Pt4SSe7 (P3m1)

This crystal was derived from Sn4SSe7 (P3m1; itself made from SnSe2 by substitution) by replacing Sn by Pt.

Method
Structure relaxed by rev-vdW-DF2 in the program VASP.

Computing times, on virtual CPUs of a shared server
Method | k-points | One run
rev-vdW-DF2 (VASP) | 10×10×2 | 4.3 min on 8 CPUs
One run is the wall time to compute the 12-atom cell from scratch, at fixed geometry with those k-points, plus any analysis of its bands, orbitals and charges, which differs between methods.

The formation energy's elemental references include the S8 molecule.

Structure
The crystal is trigonal (P3m1). Its primitive cell in extended XYZ format, in Å:
12
Lattice="3.7604 0 0 -1.8802 -3.2566 0 0 0 -19.8312" pbc="T T T"
S 1.88 -1.086 -3.682
Se 0 -2.171 -16.205
Se 1.88 -1.086 -18.621
Se 0 -2.171 -11.177
Se 1.88 -1.086 -13.59
Se 0 -2.171 -6.131
Se 1.88 -1.086 -8.561
Se 0 -2.171 -1.398
Pt 0 0 -0.093
Pt 0 0 -14.898
Pt 0 0 -9.869
Pt 0 0 -4.845

Properties
Property | rev-vdW-DF2
Formation energy (eV/atom) | −0.384
Volume per atom (Å³) | 20.24

It has no band gap in rev-vdW-DF2.